Relaxed structures: HgZn3S3Se

A uniaxial stress strained HgZn3S3Se along [1-100]. Positive strain is tensile. Indices refer to the conventional cell of the ordered crystal (P3m1). The atoms and the rest of the lattice relaxed, so that the only stress is the imposed one.

HgZn3S3Se (P3m1), +1% uniaxial strain along [1-100], relaxed in PBEsol (GPAW):
{"group": "Cm", "cell": {"a": 6.838, "b": 3.893, "c": 12.943, "beta": 90.02}, "sites": [["Hg", "2a", 0.3328, 0, 0.4961], ["S", "2a", 0.0023, 0, 0.5803], ["S", "2a", 0.3314, 0, 0.3019], ["S", "2a", 0.3316, 0, 0.8132], ["Se", "2a", 0.0023, 0, 0.0594], ["Zn", "2a", 0.3337, 0, 0.9921], ["Zn", "2a", 0.4995, 0.5, 0.248], ["Zn", "2a", 0.4998, 0.5, 0.759]]}

HgZn3S3Se (P3m1), +2% uniaxial strain along [1-100], relaxed in PBEsol (GPAW):
{"group": "Cm", "cell": {"a": 6.906, "b": 3.877, "c": 12.916, "beta": 90.03}, "sites": [["Hg", "2a", 0.3325, 0, 0.4965], ["S", "2a", 0.0044, 0, 0.58], ["S", "2a", 0.3296, 0, 0.3017], ["S", "2a", 0.33, 0, 0.813], ["Se", "2a", 0.0044, 0, 0.0592], ["Zn", "2a", 0.334, 0, 0.9923], ["Zn", "2a", 0.499, 0.5, 0.2482], ["Zn", "2a", 0.4995, 0.5, 0.7591]]}

HgZn3S3Se (P3m1), +3% uniaxial strain along [1-100], relaxed in PBEsol (GPAW):
{"group": "Cm", "cell": {"a": 6.973, "b": 3.862, "c": 12.887, "beta": 90.03}, "sites": [["Hg", "2a", 0.3319, 0, 0.497], ["S", "2a", 0.0064, 0, 0.5797], ["S", "2a", 0.3278, 0, 0.3016], ["S", "2a", 0.3287, 0, 0.8127], ["Se", "2a", 0.0064, 0, 0.0589], ["Zn", "2a", 0.3344, 0, 0.9925], ["Zn", "2a", 0.4984, 0.5, 0.2484], ["Zn", "2a", 0.4994, 0.5, 0.7592]]}

HgZn3S3Se (P3m1), +3% uniaxial strain along [1-100], other dimensions held, relaxed in PBEsol (GPAW):
{"group": "Cm", "cell": {"a": 6.973, "b": 3.909, "c": 12.969, "beta": 90.0}, "sites": [["Hg", "2a", 0.3324, 0, 0.4974], ["S", "2a", 0.0045, 0, 0.5795], ["S", "2a", 0.3295, 0, 0.3019], ["S", "2a", 0.3302, 0, 0.8128], ["Se", "2a", 0.0044, 0, 0.0589], ["Zn", "2a", 0.3341, 0, 0.9925], ["Zn", "2a", 0.4987, 0.5, 0.2483], ["Zn", "2a", 0.4995, 0.5, 0.7589]]}
